Relaxed structures: SiGe

In SiGe, every Ge atom was replaced by C or Sn. Each began in the structure of SiGe, and the atoms and the lattice relaxed within its symmetry.

SiGe (P3m1), relaxed in HSE06 (our DFT code):
{"group": "P3m1", "cell": {"a": 3.919, "c": 12.853}, "sites": [["Ge", "1a", 0, 0, 0.5942], ["Ge", "1b", "1/3", "2/3", 0.1527], ["Ge", "1b", "1/3", "2/3", 0.3453], ["Ge", "1c", "2/3", "1/3", 0.8451], ["Si", "1a", 0, 0, 0.0904], ["Si", "1a", 0, 0, 0.4074], ["Si", "1a", 0, 0, 0.908], ["Si", "1c", "2/3", "1/3", 0.6569]]}

SiGe (P3m1), relaxed in PBEsol (VASP):
{"group": "P3m1", "cell": {"a": 3.91, "c": 12.82}, "sites": [["Ge", "1a", 0, 0, 0.5941], ["Ge", "1b", "1/3", "2/3", 0.1527], ["Ge", "1b", "1/3", "2/3", 0.3453], ["Ge", "1c", "2/3", "1/3", 0.8451], ["Si", "1a", 0, 0, 0.0905], ["Si", "1a", 0, 0, 0.4074], ["Si", "1a", 0, 0, 0.9079], ["Si", "1c", "2/3", "1/3", 0.6568]]}

SiGe (P3m1), relaxed in r2SCAN (our DFT code):
{"group": "P3m1", "cell": {"a": 3.914, "c": 12.842}, "sites": [["Ge", "1a", 0, 0, 0.5941], ["Ge", "1b", "1/3", "2/3", 0.1528], ["Ge", "1b", "1/3", "2/3", 0.3453], ["Ge", "1c", "2/3", "1/3", 0.8451], ["Si", "1a", 0, 0, 0.0905], ["Si", "1a", 0, 0, 0.4074], ["Si", "1a", 0, 0, 0.908], ["Si", "1c", "2/3", "1/3", 0.6568]]}

SiGe (P3m1), relaxed in BEEF-vdW (VASP):
{"group": "P3m1", "cell": {"a": 3.958, "c": 12.989}, "sites": [["Ge", "1a", 0, 0, 0.5944], ["Ge", "1b", "1/3", "2/3", 0.1519], ["Ge", "1b", "1/3", "2/3", 0.3456], ["Ge", "1c", "2/3", "1/3", 0.8454], ["Si", "1a", 0, 0, 0.0895], ["Si", "1a", 0, 0, 0.4077], ["Si", "1a", 0, 0, 0.9083], ["Si", "1c", "2/3", "1/3", 0.6572]]}

SiGe (P3m1), relaxed in WC (GPAW):
{"group": "P3m1", "cell": {"a": 3.922, "c": 12.852}, "sites": [["Ge", "1a", 0, 0, 0.5942], ["Ge", "1b", "1/3", "2/3", 0.1526], ["Ge", "1b", "1/3", "2/3", 0.3452], ["Ge", "1c", "2/3", "1/3", 0.8453], ["Si", "1a", 0, 0, 0.0903], ["Si", "1a", 0, 0, 0.4073], ["Si", "1a", 0, 0, 0.9082], ["Si", "1c", "2/3", "1/3", 0.6569]]}

SiGe (P3m1), relaxed in r2SCAN+rVV10 (our DFT code):
{"group": "P3m1", "cell": {"a": 3.905, "c": 12.812}, "sites": [["Ge", "1a", 0, 0, 0.594], ["Ge", "1b", "1/3", "2/3", 0.1529], ["Ge", "1b", "1/3", "2/3", 0.3453], ["Ge", "1c", "2/3", "1/3", 0.845], ["Si", "1a", 0, 0, 0.0906], ["Si", "1a", 0, 0, 0.4074], ["Si", "1a", 0, 0, 0.908], ["Si", "1c", "2/3", "1/3", 0.6568]]}

SiGe (P3m1), relaxed in r2SCANh (our DFT code):
{"group": "P3m1", "cell": {"a": 3.907, "c": 12.822}, "sites": [["Ge", "1a", 0, 0, 0.594], ["Ge", "1b", "1/3", "2/3", 0.1529], ["Ge", "1b", "1/3", "2/3", 0.3453], ["Ge", "1c", "2/3", "1/3", 0.845], ["Si", "1a", 0, 0, 0.0906], ["Si", "1a", 0, 0, 0.4074], ["Si", "1a", 0, 0, 0.9079], ["Si", "1c", "2/3", "1/3", 0.6568]]}

SiGe (P3m1), relaxed in LDA (CP2K):
{"group": "P3m1", "cell": {"a": 3.869, "c": 12.69}, "sites": [["Ge", "1a", 0, 0, 0.594], ["Ge", "1b", "1/3", "2/3", 0.1531], ["Ge", "1b", "1/3", "2/3", 0.3452], ["Ge", "1c", "2/3", "1/3", 0.8451], ["Si", "1a", 0, 0, 0.0908], ["Si", "1a", 0, 0, 0.4072], ["Si", "1a", 0, 0, 0.908], ["Si", "1c", "2/3", "1/3", 0.6567]]}

SiC (P3m1), relaxed in HSE06 (our DFT code):
{"group": "P3m1", "cell": {"a": 3.07, "c": 10.375}, "sites": [["C", "1a", 0, 0, 0.5858], ["C", "1b", "1/3", "2/3", 0.1845], ["C", "1b", "1/3", "2/3", 0.3411], ["C", "1c", "2/3", "1/3", 0.8288], ["Si", "1a", 0, 0, 0.1193], ["Si", "1a", 0, 0, 0.4042], ["Si", "1a", 0, 0, 0.8899], ["Si", "1c", "2/3", "1/3", 0.6464]]}

SiC (P3m1), relaxed in PBEsol (VASP):
{"group": "P3m1", "cell": {"a": 3.077, "c": 10.397}, "sites": [["C", "1a", 0, 0, 0.5858], ["C", "1b", "1/3", "2/3", 0.1847], ["C", "1b", "1/3", "2/3", 0.3408], ["C", "1c", "2/3", "1/3", 0.8289], ["Si", "1a", 0, 0, 0.119], ["Si", "1a", 0, 0, 0.4042], ["Si", "1a", 0, 0, 0.8902], ["Si", "1c", "2/3", "1/3", 0.6464]]}

SiC (P3m1), relaxed in r2SCAN (our DFT code):
{"group": "P3m1", "cell": {"a": 3.077, "c": 10.398}, "sites": [["C", "1a", 0, 0, 0.5859], ["C", "1b", "1/3", "2/3", 0.1836], ["C", "1b", "1/3", "2/3", 0.3418], ["C", "1c", "2/3", "1/3", 0.8288], ["Si", "1a", 0, 0, 0.1189], ["Si", "1a", 0, 0, 0.4044], ["Si", "1a", 0, 0, 0.89], ["Si", "1c", "2/3", "1/3", 0.6464]]}

SiC (P3m1), relaxed in r2SCAN+rVV10 (our DFT code):
{"group": "P3m1", "cell": {"a": 3.073, "c": 10.389}, "sites": [["C", "1a", 0, 0, 0.5859], ["C", "1b", "1/3", "2/3", 0.1836], ["C", "1b", "1/3", "2/3", 0.3418], ["C", "1c", "2/3", "1/3", 0.8289], ["Si", "1a", 0, 0, 0.1188], ["Si", "1a", 0, 0, 0.4044], ["Si", "1a", 0, 0, 0.8901], ["Si", "1c", "2/3", "1/3", 0.6465]]}

SiC (P3m1), relaxed in r2SCANh (our DFT code):
{"group": "P3m1", "cell": {"a": 3.071, "c": 10.379}, "sites": [["C", "1a", 0, 0, 0.5859], ["C", "1b", "1/3", "2/3", 0.1838], ["C", "1b", "1/3", "2/3", 0.3417], ["C", "1c", "2/3", "1/3", 0.8288], ["Si", "1a", 0, 0, 0.1191], ["Si", "1a", 0, 0, 0.4044], ["Si", "1a", 0, 0, 0.8899], ["Si", "1c", "2/3", "1/3", 0.6464]]}

SiC (P3m1), relaxed in LDA (CP2K):
{"group": "P3m1", "cell": {"a": 3.049, "c": 10.307}, "sites": [["C", "1a", 0, 0, 0.5858], ["C", "1b", "1/3", "2/3", 0.1844], ["C", "1b", "1/3", "2/3", 0.3409], ["C", "1c", "2/3", "1/3", 0.829], ["Si", "1a", 0, 0, 0.1188], ["Si", "1a", 0, 0, 0.4043], ["Si", "1a", 0, 0, 0.8904], ["Si", "1c", "2/3", "1/3", 0.6464]]}

SiSn (P3m1), relaxed in HSE06 (our DFT code):
{"group": "P3m1", "cell": {"a": 4.242, "c": 13.888}, "sites": [["Si", "1a", 0, 0, 0.0804], ["Si", "1a", 0, 0, 0.4104], ["Si", "1a", 0, 0, 0.9116], ["Si", "1c", "2/3", "1/3", 0.6603], ["Sn", "1a", 0, 0, 0.5976], ["Sn", "1b", "1/3", "2/3", 0.1431], ["Sn", "1b", "1/3", "2/3", 0.3478], ["Sn", "1c", "2/3", "1/3", 0.8486]]}

SiSn (P3m1), relaxed in BEEF-vdW (VASP):
{"group": "P3m1", "cell": {"a": 4.298, "c": 14.082}, "sites": [["Si", "1a", 0, 0, 0.0791], ["Si", "1a", 0, 0, 0.4109], ["Si", "1a", 0, 0, 0.9121], ["Si", "1c", "2/3", "1/3", 0.6607], ["Sn", "1a", 0, 0, 0.5979], ["Sn", "1b", "1/3", "2/3", 0.1422], ["Sn", "1b", "1/3", "2/3", 0.3482], ["Sn", "1c", "2/3", "1/3", 0.8489]]}

SiSn (P3m1), relaxed in WC (GPAW):
{"group": "P3m1", "cell": {"a": 4.232, "c": 13.839}, "sites": [["Si", "1a", 0, 0, 0.0807], ["Si", "1a", 0, 0, 0.4103], ["Si", "1a", 0, 0, 0.9116], ["Si", "1c", "2/3", "1/3", 0.6602], ["Sn", "1a", 0, 0, 0.5975], ["Sn", "1b", "1/3", "2/3", 0.1432], ["Sn", "1b", "1/3", "2/3", 0.3478], ["Sn", "1c", "2/3", "1/3", 0.8487]]}

SiSn (P3m1), relaxed in r2SCAN+rVV10 (our DFT code):
{"group": "P3m1", "cell": {"a": 4.234, "c": 13.861}, "sites": [["Si", "1a", 0, 0, 0.0804], ["Si", "1a", 0, 0, 0.4104], ["Si", "1a", 0, 0, 0.9117], ["Si", "1c", "2/3", "1/3", 0.6603], ["Sn", "1a", 0, 0, 0.5975], ["Sn", "1b", "1/3", "2/3", 0.1432], ["Sn", "1b", "1/3", "2/3", 0.3478], ["Sn", "1c", "2/3", "1/3", 0.8486]]}

SiSn (P3m1), relaxed in r2SCANh (our DFT code):
{"group": "P3m1", "cell": {"a": 4.236, "c": 13.876}, "sites": [["Si", "1a", 0, 0, 0.0804], ["Si", "1a", 0, 0, 0.4104], ["Si", "1a", 0, 0, 0.9117], ["Si", "1c", "2/3", "1/3", 0.6603], ["Sn", "1a", 0, 0, 0.5975], ["Sn", "1b", "1/3", "2/3", 0.1432], ["Sn", "1b", "1/3", "2/3", 0.3478], ["Sn", "1c", "2/3", "1/3", 0.8485]]}

SiSn (P3m1), relaxed in LDA (CP2K):
{"group": "P3m1", "cell": {"a": 4.176, "c": 13.664}, "sites": [["Si", "1a", 0, 0, 0.0813], ["Si", "1a", 0, 0, 0.4101], ["Si", "1a", 0, 0, 0.9114], ["Si", "1c", "2/3", "1/3", 0.66], ["Sn", "1a", 0, 0, 0.5973], ["Sn", "1b", "1/3", "2/3", 0.1438], ["Sn", "1b", "1/3", "2/3", 0.3475], ["Sn", "1c", "2/3", "1/3", 0.8486]]}
